Co2Ni (P-3m1)

The starting structure is that of Co (Fm-3m), with 1/3 of the Co replaced by Ni in one ordered arrangement.

Structure relaxed by PBEsol in the program VASP. Also run on that structure: r2SCAN (VASP). Relaxed separately: the machine-learned potential SevenNet-0.

Computing times, on virtual CPUs of a shared AMD EPYC server
Method | k-points | One run
PBEsol (VASP) | 18×18×6 | 2.9 min on 1 CPU
r2SCAN (VASP) | 18×18×6 | 7.2 min on 2 CPUs
SevenNet-0 | n/a | under 1 s on 1 CPU
One run is the wall time to compute the 3-atom cell from scratch, at fixed geometry with those k-points, plus any analysis of its bands, orbitals and charges, which differs between methods.

The Fermi velocity is from interpolated bands, which at times puts it 10 to 20% too low. The density of states is a broadened average over interpolated bands, and can be 20% or more from the value at the Fermi level itself. Bulk Co2Ni was computed with parallel spins. At its relaxed geometry under PBEsol, the lower of two antiparallel starts ends about 35 meV per magnetic atom higher, and no other order was tried.

The crystal is trigonal (P-3m1). Its primitive cell in extended XYZ format, in Å:
3
Lattice="2.444 0 0 -1.222 2.1166 0 0 0 6.0052" pbc="T T T"
Co 1.222 0.706 3.983
Co 0 1.411 2.022
Ni 0 0 0

Property | Method and value
Formation energy (eV/atom) | PBEsol gives 0.002, SevenNet-0 gives 0.001
Spin moment per atom (μB) | PBEsol gives 1.27, r2SCAN gives 1.41
Volume per atom (Å³) | PBEsol gives 10.36, SevenNet-0 gives 10.88
Bulk modulus (GPa) | SevenNet-0 gives 174
Density of states at E_F (states/eV per atom) | PBEsol gives 0.94, r2SCAN gives 0.82
Highest phonon at Γ (cm⁻¹) | PBEsol gives 286, SevenNet-0 gives 270
Mean Fermi velocity (10⁵ m/s) | PBEsol gives 3.3, r2SCAN gives 3.7

It has no band gap in PBEsol, and the states at the Fermi level are mainly Co d and Ni d.

A sample of this composition has been made, with a cell that fits Fm-3m (Nesterov et al., 2022).

At 0 K, PBEsol finds no imaginary vibration at the zone centre.